Crystal record: BaPbHfSnO6 (F-43m)

This crystal was built from Sr2TiSnO6 (Fm-3m) by replacing Ti by Hf, then replacing Sr by Ba, then replacing 50% of the Ba by Pb in an ordered pattern.

Method
The geometry is from PBE (VASP, 520 eV cutoff) under symmetry constraints. Single-point runs followed with the hybrid HSE06@PBE (GPAW). Values from the machine-learned potential SevenNet-l3i5 follow a separate relaxation.

Computing times, on virtual CPUs of a shared server
Method | k-points | One run
PBE (VASP) | 6×6×6 | not given
MS2 (VASP) | 6×6×6 | not given
HSE06@PBE (GPAW) | 3×3×3 | 97 s on 4 CPUs
SevenNet-l3i5 | n/a | under 1 s on 1 CPU
One run is the wall time to compute the 10-atom cell from scratch, at fixed geometry with those k-points, plus any analysis of its bands, orbitals and charges, which differs between methods.

A machine-learned potential finds that this structure, once disturbed, distorts and gains at least 10 meV per atom. The HSE06@PBE k-mesh misses a band edge, which was reached by a step of 0.64 eV along the PBE bands. Spin-orbit coupling is left out of the properties listed below, though the crystal holds Pb.

Structure
The crystal is cubic (F-43m). Its primitive cell in POSCAR format:
BaPbHfSnO6
1.0
2.9446 4.1643 2.9446
5.8892 0 0
2.9446 4.1643 -2.9446
O Hf Pb Ba Sn
6 1 1 1 1
Direct
0.2503 0.2503 0.7497
0.7497 0.7497 0.2503
0.7497 0.2503 0.2503
0.2503 0.7497 0.7497
0.2503 0.7497 0.2503
0.7497 0.2503 0.7497
0.5 0.5 0.5
0.25 0.25 0.25
0.75 0.75 0.75
0 0 0

Hf has 6 O at 2.08 Å; Sn has 6 O at 2.08 Å.

Properties
Property | PBE | HSE06@PBE | SevenNet-l3i5
Band gap (eV) | 3.12 | 4.68 | n/a
Volume per atom (Å³) | 14.44 | n/a | 14.48

In PBE the gap is nearly direct; the valence edge is mainly O p; the conduction edge is mainly Pb p.

Stability
At 0 K, PBE finds it unstable, with imaginary vibration at the zone centre (down to 110i cm⁻¹).